Relaxed structures: SrRu2GeP

In SrRu2GeP, every Sr atom was replaced by Ca, Ba or La. Each began in the structure of SrRu2GeP, and the atoms and the lattice relaxed within its symmetry.

SrRu2GeP (I4mm), relaxed in LDA (VASP):
{"group": "I4mm", "cell": {"a": 4.129, "c": 10.249}, "sites": [["Ge", "2a", 0, 0, 0.6343], ["P", "2a", 0, 0, 0.358], ["Ru", "4b", 0, 0.5, 0.2586], ["Sr", "2a", 0, 0, 0.0007]]}

SrRu2GeP (I4mm), relaxed in SCAN (VASP):
{"group": "I4mm", "cell": {"a": 4.16, "c": 10.527}, "sites": [["Ge", "2a", 0, 0, 0.6411], ["P", "2a", 0, 0, 0.353], ["Ru", "4b", 0, 0.5, 0.2579], ["Sr", "2a", 0, 0, 0.0002]]}

SrRu2GeP (I4mm), relaxed in MS-PBEl (VASP):
{"group": "I4mm", "cell": {"a": 4.173, "c": 10.638}, "sites": [["Ge", "2a", 0, 0, 0.6408], ["P", "2a", 0, 0, 0.3532], ["Ru", "4b", 0, 0.5, 0.2579], ["Sr", "2a", 0, 0, 0.0003]]}

SrRu2GeP (I4mm), relaxed in HISS+SOC (our DFT code):
{"group": "I4mm", "cell": {"a": 4.172, "c": 10.385}, "sites": [["Ge", "2a", 0, 0, 0.6435], ["P", "2a", 0, 0, 0.3484], ["Ru", "4b", 0, 0.5, 0.2587], ["Sr", "2a", 0, 0, 0.0009]]}

SrRu2GeP (I4mm), relaxed in optB88-vdW (SIESTA):
{"group": "I4mm", "cell": {"a": 4.218, "c": 10.518}, "sites": [["Ge", "2a", 0, 0, 0.6348], ["P", "2a", 0, 0, 0.3575], ["Ru", "4b", 0, 0.5, 0.2586], ["Sr", "2a", 0, 0, 0.0008]]}

CaRu2GeP (I4mm), relaxed in PBEsol (our DFT code):
{"group": "I4mm", "cell": {"a": 4.117, "c": 9.8}, "sites": [["Ca", "2a", 0, 0, 0.0019], ["Ge", "2a", 0, 0, 0.6264], ["P", "2a", 0, 0, 0.3637], ["Ru", "4b", 0, 0.5, 0.259]]}

CaRu2GeP (I4mm), relaxed in LDA (VASP):
{"group": "I4mm", "cell": {"a": 4.098, "c": 9.731}, "sites": [["Ca", "2a", 0, 0, 0.0017], ["Ge", "2a", 0, 0, 0.626], ["P", "2a", 0, 0, 0.3645], ["Ru", "4b", 0, 0.5, 0.2589]]}

CaRu2GeP (I4mm), relaxed in SCAN (VASP):
{"group": "I4mm", "cell": {"a": 4.133, "c": 9.825}, "sites": [["Ca", "2a", 0, 0, 0.0013], ["Ge", "2a", 0, 0, 0.6301], ["P", "2a", 0, 0, 0.3621], ["Ru", "4b", 0, 0.5, 0.2583]]}

CaRu2GeP (I4mm), relaxed in MS-PBEl (VASP):
{"group": "I4mm", "cell": {"a": 4.145, "c": 9.909}, "sites": [["Ca", "2a", 0, 0, 0.002], ["Ge", "2a", 0, 0, 0.629], ["P", "2a", 0, 0, 0.3625], ["Ru", "4b", 0, 0.5, 0.2583]]}

CaRu2GeP (I4mm), relaxed in HSE06 (our DFT code):
{"group": "I4mm", "cell": {"a": 4.144, "c": 9.784}, "sites": [["Ca", "2a", 0, 0, 0.0021], ["Ge", "2a", 0, 0, 0.6303], ["P", "2a", 0, 0, 0.3599], ["Ru", "4b", 0, 0.5, 0.2589]]}

CaRu2GeP (I4mm), relaxed in HISS+SOC (our DFT code):
{"group": "I4mm", "cell": {"a": 4.14, "c": 9.704}, "sites": [["Ca", "2a", 0, 0, 0.0026], ["Ge", "2a", 0, 0, 0.6313], ["P", "2a", 0, 0, 0.3585], ["Ru", "4b", 0, 0.5, 0.2589]]}

BaRu2GeP (I4mm), relaxed in LDA (VASP):
{"group": "I4mm", "cell": {"a": 4.146, "c": 11.192}, "sites": [["Ba", "2a", 0, 0, 0.9985], ["Ge", "2a", 0, 0, 0.6475], ["P", "2a", 0, 0, 0.3465], ["Ru", "4b", 0, 0.5, 0.2588]]}

BaRu2GeP (I4mm), relaxed in SCAN (VASP):
{"group": "I4mm", "cell": {"a": 4.167, "c": 11.681}, "sites": [["Ba", "2a", 0, 0, 0.9985], ["Ge", "2a", 0, 0, 0.6539], ["P", "2a", 0, 0, 0.3413], ["Ru", "4b", 0, 0.5, 0.2582]]}

BaRu2GeP (I4mm), relaxed in MS-PBEl (VASP):
{"group": "I4mm", "cell": {"a": 4.183, "c": 11.751}, "sites": [["Ba", "2a", 0, 0, 0.9971], ["Ge", "2a", 0, 0, 0.6551], ["P", "2a", 0, 0, 0.3416], ["Ru", "4b", 0, 0.5, 0.2582]]}

BaRu2GeP (I4mm), relaxed in HISS+SOC (our DFT code):
{"group": "I4mm", "cell": {"a": 4.196, "c": 11.442}, "sites": [["Ba", "2a", 0, 0, 0.9983], ["Ge", "2a", 0, 0, 0.6579], ["P", "2a", 0, 0, 0.336], ["Ru", "4b", 0, 0.5, 0.259]]}

LaRu2GeP (I4mm), relaxed in LDA (VASP):
{"group": "I4mm", "cell": {"a": 4.134, "c": 10.043}, "sites": [["Ge", "2a", 0, 0, 0.6302], ["La", "2a", 0, 0, 0.9992], ["P", "2a", 0, 0, 0.3624], ["Ru", "4b", 0, 0.5, 0.2592]]}

LaRu2GeP (I4mm), relaxed in SCAN (VASP):
{"group": "I4mm", "cell": {"a": 4.166, "c": 10.203}, "sites": [["Ge", "2a", 0, 0, 0.6352], ["La", "2a", 0, 0, 0.9986], ["P", "2a", 0, 0, 0.359], ["Ru", "4b", 0, 0.5, 0.2586]]}

LaRu2GeP (I4mm), relaxed in MS-PBEl (VASP):
{"group": "I4mm", "cell": {"a": 4.17, "c": 10.199}, "sites": [["Ge", "2a", 0, 0, 0.6331], ["La", "2a", 0, 0, 0.9986], ["P", "2a", 0, 0, 0.3609], ["Ru", "4b", 0, 0.5, 0.2587]]}

LaRu2GeP (I4mm), relaxed in HSE06 (our DFT code):
{"group": "I4mm", "cell": {"a": 4.168, "c": 10.138}, "sites": [["Ge", "2a", 0, 0, 0.6341], ["La", "2a", 0, 0, 0.9988], ["P", "2a", 0, 0, 0.3588], ["Ru", "4b", 0, 0.5, 0.2592]]}

LaRu2GeP (I4mm), relaxed in HISS+SOC (our DFT code):
{"group": "I4mm", "cell": {"a": 4.163, "c": 10.084}, "sites": [["Ge", "2a", 0, 0, 0.6351], ["La", "2a", 0, 0, 0.9991], ["P", "2a", 0, 0, 0.3577], ["Ru", "4b", 0, 0.5, 0.2591]]}

LaRu2GeP (I4mm), relaxed in optB88-vdW (SIESTA):
{"group": "I4mm", "cell": {"a": 4.228, "c": 10.251}, "sites": [["Ge", "2a", 0, 0, 0.6304], ["La", "2a", 0, 0, 0.9998], ["P", "2a", 0, 0, 0.3619], ["Ru", "4b", 0, 0.5, 0.259]]}

LaRu2GeP (I4mm), held on the lattice of SrRu2GeP, relaxed in r2SCAN (our DFT code):
{"group": "I4mm", "cell": {"a": 4.168, "c": 10.614}, "sites": [["Ge", "2a", 0, 0, 0.6378], ["La", "2a", 0, 0, 0.9975], ["P", "2a", 0, 0, 0.3558], ["Ru", "4b", 0, 0.5, 0.2595]]}

LaRu2GeP (I4mm), held on the lattice of SrRu2GeP, relaxed in PBEsol (our DFT code):
{"group": "I4mm", "cell": {"a": 4.146, "c": 10.347}, "sites": [["Ge", "2a", 0, 0, 0.6328], ["La", "2a", 0, 0, 0.9985], ["P", "2a", 0, 0, 0.3598], ["Ru", "4b", 0, 0.5, 0.2595]]}

LaRu2GeP (I4mm), held on the lattice of SrRu2GeP, relaxed in LDA (VASP):
{"group": "I4mm", "cell": {"a": 4.129, "c": 10.25}, "sites": [["Ge", "2a", 0, 0, 0.6321], ["La", "2a", 0, 0, 0.9984], ["P", "2a", 0, 0, 0.3608], ["Ru", "4b", 0, 0.5, 0.2594]]}

LaRu2GeP (I4mm), held on the lattice of SrRu2GeP, relaxed in SCAN (VASP):
{"group": "I4mm", "cell": {"a": 4.16, "c": 10.527}, "sites": [["Ge", "2a", 0, 0, 0.6386], ["La", "2a", 0, 0, 0.9975], ["P", "2a", 0, 0, 0.3561], ["Ru", "4b", 0, 0.5, 0.2589]]}

LaRu2GeP (I4mm), held on the lattice of SrRu2GeP, relaxed in MS-PBEl (VASP):
{"group": "I4mm", "cell": {"a": 4.173, "c": 10.635}, "sites": [["Ge", "2a", 0, 0, 0.6382], ["La", "2a", 0, 0, 0.9969], ["P", "2a", 0, 0, 0.3569], ["Ru", "4b", 0, 0.5, 0.2591]]}

LaRu2GeP (I4mm), held on the lattice of SrRu2GeP, relaxed in HSE06 (our DFT code):
{"group": "I4mm", "cell": {"a": 4.174, "c": 10.44}, "sites": [["Ge", "2a", 0, 0, 0.6378], ["La", "2a", 0, 0, 0.9976], ["P", "2a", 0, 0, 0.3556], ["Ru", "4b", 0, 0.5, 0.2595]]}

LaRu2GeP (I4mm), held on the lattice of SrRu2GeP, relaxed in HISS+SOC (our DFT code):
{"group": "I4mm", "cell": {"a": 4.172, "c": 10.386}, "sites": [["Ge", "2a", 0, 0, 0.6391], ["La", "2a", 0, 0, 0.998], ["P", "2a", 0, 0, 0.3543], ["Ru", "4b", 0, 0.5, 0.2594]]}
